Computed properties of Zr5Zn4Ga (P4/mmm)

The starting structure is a calculated one from the Alexandria database (agm003644442).

How was it computed?
We optimised the atoms and lattice with plane-wave PBEsol in our DFT code, keeping the symmetry. We then ran the hybrid HSE06 (our DFT code) on the result.

Computing times, on virtual CPUs of a shared AMD EPYC server
Method | k-points | One run
PBEsol (our DFT code) | 11×11×2 | 34 s on 1 CPU
r2SCAN (VASP) | 11×11×2 | not given
HSE06 (our DFT code) | 10×10×2 | 45 s on 6 CPUs
One run is the wall time to compute the 10-atom cell from scratch, at fixed geometry with those k-points, plus any analysis of its bands, orbitals and charges, which differs between methods.

PBEsol: This metal's shear constants change too much with the k-mesh or smearing to give. HSE06 tends to make a metal's bands too wide and its moments too large, so a GGA is often nearer to measurement. The density of states is a broadened average over interpolated bands, and can be 20% or more from the value at the Fermi level itself.

Where are the atoms?
The crystal is tetragonal (P4/mmm). Its primitive cell in JSON:
{"lattice_angstrom": [[3.0791, 0.0, 0.0], [0.0, 3.0791, 0.0], [0.0, 0.0, 18.8264]], "species": ["Zn", "Zn", "Zn", "Zn", "Ga", "Zr", "Zr", "Zr", "Zr", "Zr"], "fractional": [[0.5, 0.5, 0.0991], [0.5, 0.5, 0.9009], [0.5, 0.5, 0.2975], [0.5, 0.5, 0.7025], [0.5, 0.5, 0.5], [0.0, 0.0, 0.0], [0.0, 0.0, 0.1988], [0.0, 0.0, 0.8012], [0.0, 0.0, 0.3982], [0.0, 0.0, 0.6018]]}

What does the calculation predict?
Method | Formation energy (eV/atom) | Volume per atom (Å³) | Bulk modulus (GPa) | Density of states at E_F (states/eV per atom)
PBEsol | −0.343 | 17.85 | 114 | 0.65
HSE06 | n/a | n/a | n/a | 0.47

It has no band gap in PBEsol, and the states at the Fermi level are mainly Zr d. It has none in HSE06 either. r2SCAN in our DFT code has no result, as it relaxes the parent to another structure.

What is known of its stability?
At 0 K, PBEsol finds no imaginary vibration at the zone centre, though the machine-learned potential PET-MAD-S 1.6 finds it unstable, with imaginary vibration in a supercell of 40 atoms (down to 30i cm⁻¹).